Relaxed structures: Sc2GaAlO6

Biaxial strain was applied to Sc2GaAlO6 in the (0001) plane. Positive strain is tensile. The atoms and the rest of the lattice relaxed, so that the only stress is the imposed one.

Sc2GaAlO6 (R3), -3% biaxial strain in the (0001) plane, relaxed in PBEsol (VASP):
{"group": "R3", "cell": {"a": 4.95, "c": 14.093}, "sites": [["Al", "3a", 0, 0, 0.154], ["Ga", "3a", 0, 0, 0.8491], ["O", "9b", 0.0096, 0.3729, 0.4198], ["O", "9b", 0.0412, 0.6771, 0.9112], ["Sc", "3a", 0, 0, 0.3614], ["Sc", "3a", 0, 0, 0.6425]]}

Sc2GaAlO6 (R3), -1.5% biaxial strain in the (0001) plane, relaxed in PBEsol (VASP):
{"group": "R3", "cell": {"a": 5.027, "c": 13.91}, "sites": [["Al", "3a", 0, 0, 0.1529], ["Ga", "3a", 0, 0, 0.8506], ["O", "9b", 0.0106, 0.3736, 0.4195], ["O", "9b", 0.0422, 0.677, 0.9114], ["Sc", "3a", 0, 0, 0.362], ["Sc", "3a", 0, 0, 0.6421]]}

Sc2GaAlO6 (R3), +1.5% biaxial strain in the (0001) plane, relaxed in PBEsol (VASP):
{"group": "R3", "cell": {"a": 5.18, "c": 13.576}, "sites": [["Al", "3a", 0, 0, 0.1506], ["Ga", "3a", 0, 0, 0.8535], ["O", "9b", 0.0125, 0.3743, 0.4188], ["O", "9b", 0.0436, 0.6767, 0.9116], ["Sc", "3a", 0, 0, 0.363], ["Sc", "3a", 0, 0, 0.6416]]}

Sc2GaAlO6 (R3), +3% biaxial strain in the (0001) plane, relaxed in PBEsol (VASP):
{"group": "R3", "cell": {"a": 5.256, "c": 13.425}, "sites": [["Al", "3a", 0, 0, 0.8504], ["Ga", "3a", 0, 0, 0.1451], ["O", "9b", 0.0099, 0.7108, 0.7549], ["O", "9b", 0.0411, 0.3465, 0.9149], ["Sc", "3a", 0, 0, 0.3585], ["Sc", "3a", 0, 0, 0.6367]]}

Sc2GaAlO6 (R3), +3% biaxial strain in the (0001) plane, other dimensions held, relaxed in PBEsol (VASP):
{"group": "R3", "cell": {"a": 5.256, "c": 13.737}, "sites": [["Al", "3a", 0, 0, 0.8495], ["Ga", "3a", 0, 0, 0.1465], ["O", "9b", 0.0095, 0.71, 0.7551], ["O", "9b", 0.0402, 0.3466, 0.9144], ["Sc", "3a", 0, 0, 0.358], ["Sc", "3a", 0, 0, 0.6377]]}
